Relaxed structures: Hf4CN2

A uniaxial stress strained Hf4CN2 along [110]. Positive strain is tensile. The atoms and the rest of the lattice relaxed, so that the only stress is the imposed one.

Hf4CN2 (I-4m2), relaxed in PBE:
{"group": "I-4m2", "cell": {"a": 4.568, "c": 9.209}, "sites": [["C", "2d", 0, 0.5, 0.75], ["Hf", "4e", 0, 0, 0.2614], ["Hf", "4f", 0, 0.5, 0.5005], ["N", "2b", 0, 0, 0.5], ["N", "2c", 0, 0.5, 0.25]]}

Hf4CN2 (I-4m2), -0.75% uniaxial strain along [110], relaxed in PBE:
{"group": "F222", "cell": {"a": 6.412, "b": 6.482, "c": 9.22}, "sites": [["C", "4d", 0.25, 0.25, 0.75], ["Hf", "8g", 0, 0, 0.2615], ["Hf", "8h", 0.25, 0.25, 0.5006], ["N", "4b", 0, 0, 0.5], ["N", "4c", 0.25, 0.25, 0.25]]}

Hf4CN2 (I-4m2), -0.75% uniaxial strain along [110], relaxed in r2SCAN:
{"group": "F222", "cell": {"a": 6.384, "b": 6.455, "c": 9.186}, "sites": [["C", "4d", 0.25, 0.25, 0.75], ["Hf", "8g", 0, 0, 0.2612], ["Hf", "8h", 0.25, 0.25, 0.5005], ["N", "4b", 0, 0, 0.5], ["N", "4c", 0.25, 0.25, 0.25]]}

Hf4CN2 (I-4m2), -1.5% uniaxial strain along [110], relaxed in PBE:
{"group": "F222", "cell": {"a": 6.363, "b": 6.504, "c": 9.232}, "sites": [["C", "4d", 0.25, 0.25, 0.75], ["Hf", "8g", 0, 0, 0.2616], ["Hf", "8h", 0.25, 0.25, 0.5006], ["N", "4b", 0, 0, 0.5], ["N", "4c", 0.25, 0.25, 0.25]]}

Hf4CN2 (I-4m2), -1.5% uniaxial strain along [110], relaxed in r2SCAN:
{"group": "F222", "cell": {"a": 6.336, "b": 6.478, "c": 9.197}, "sites": [["C", "4d", 0.25, 0.25, 0.75], ["Hf", "8g", 0, 0, 0.2613], ["Hf", "8h", 0.25, 0.25, 0.5005], ["N", "4b", 0, 0, 0.5], ["N", "4c", 0.25, 0.25, 0.25]]}

Hf4CN2 (I-4m2), -2.25% uniaxial strain along [110], relaxed in PBE:
{"group": "F222", "cell": {"a": 6.315, "b": 6.526, "c": 9.243}, "sites": [["C", "4d", 0.25, 0.25, 0.75], ["Hf", "8g", 0, 0, 0.2617], ["Hf", "8h", 0.25, 0.25, 0.5007], ["N", "4b", 0, 0, 0.5], ["N", "4c", 0.25, 0.25, 0.25]]}

Hf4CN2 (I-4m2), -2.25% uniaxial strain along [110], relaxed in r2SCAN:
{"group": "F222", "cell": {"a": 6.288, "b": 6.5, "c": 9.209}, "sites": [["C", "4d", 0.25, 0.25, 0.75], ["Hf", "8g", 0, 0, 0.2614], ["Hf", "8h", 0.25, 0.25, 0.5006], ["N", "4b", 0, 0, 0.5], ["N", "4c", 0.25, 0.25, 0.25]]}

Hf4CN2 (I-4m2), -2.25% uniaxial strain along [110], other dimensions held, relaxed in PBE:
{"group": "F222", "cell": {"a": 6.315, "b": 6.46, "c": 9.209}, "sites": [["C", "4d", 0.25, 0.25, 0.75], ["Hf", "8g", 0, 0, 0.2613], ["Hf", "8h", 0.25, 0.25, 0.5006], ["N", "4b", 0, 0, 0.5], ["N", "4c", 0.25, 0.25, 0.25]]}

Hf4CN2 (I-4m2), -2.25% uniaxial strain along [110], other dimensions held, relaxed in r2SCAN:
{"group": "F222", "cell": {"a": 6.288, "b": 6.432, "c": 9.174}, "sites": [["C", "4d", 0.25, 0.25, 0.75], ["Hf", "8g", 0, 0, 0.2609], ["Hf", "8h", 0.25, 0.25, 0.5005], ["N", "4b", 0, 0, 0.5], ["N", "4c", 0.25, 0.25, 0.25]]}
